Relaxed structures: AlB2N2P

In AlB2N2P, every B atom was replaced by Ga or In. Each began in the structure of AlB2N2P, and the atoms and the lattice relaxed within its symmetry.

AlB2N2P (Imm2), unstable to distortion according to a learned potential, relaxed in r2SCAN (our DFT code):
{"group": "Imm2", "cell": {"a": 2.642, "b": 9.976, "c": 4.099}, "sites": [["Al", "2b", 0, 0.5, 0.8516], ["B", "4d", 0, 0.2037, 0.0355], ["N", "4d", 0, 0.2987, 0.7428], ["P", "2a", 0, 0, 0.8419]]}

AlB2N2P (Imm2), unstable to distortion according to a learned potential, relaxed in MS-PBEl (VASP):
{"group": "Imm2", "cell": {"a": 2.654, "b": 9.928, "c": 4.125}, "sites": [["Al", "2b", 0, 0.5, 0.8551], ["B", "4d", 0, 0.2018, 0.034], ["N", "4d", 0, 0.2991, 0.7426], ["P", "2a", 0, 0, 0.8417]]}

AlGa2N2P (Imm2), relaxed in r2SCAN (our DFT code):
{"group": "Imm2", "cell": {"a": 3.391, "b": 10.137, "c": 4.789}, "sites": [["Al", "2b", 0, 0.5, 0.9317], ["Ga", "4d", 0, 0.1864, 0.0283], ["N", "4d", 0, 0.3312, 0.7555], ["P", "2a", 0, 0, 0.7506]]}

AlGa2N2P (Imm2), relaxed in MS-PBEl (VASP):
{"group": "Imm2", "cell": {"a": 3.409, "b": 10.155, "c": 4.815}, "sites": [["Al", "2b", 0, 0.5, 0.9317], ["Ga", "4d", 0, 0.1865, 0.0289], ["N", "4d", 0, 0.3311, 0.7555], ["P", "2a", 0, 0, 0.7496]]}

AlIn2N2P (Imm2), relaxed in PBEsol (our DFT code):
{"group": "Imm2", "cell": {"a": 3.631, "b": 10.502, "c": 5.201}, "sites": [["Al", "2b", 0, 0.5, 0.938], ["In", "4d", 0, 0.1821, 0.0319], ["N", "4d", 0, 0.342, 0.7648], ["P", "2a", 0, 0, 0.7188]]}

AlIn2N2P (Imm2), relaxed in MS-PBEl (VASP):
{"group": "Imm2", "cell": {"a": 3.67, "b": 10.578, "c": 5.238}, "sites": [["Al", "2b", 0, 0.5, 0.9394], ["In", "4d", 0, 0.1815, 0.0314], ["N", "4d", 0, 0.343, 0.7656], ["P", "2a", 0, 0, 0.7165]]}
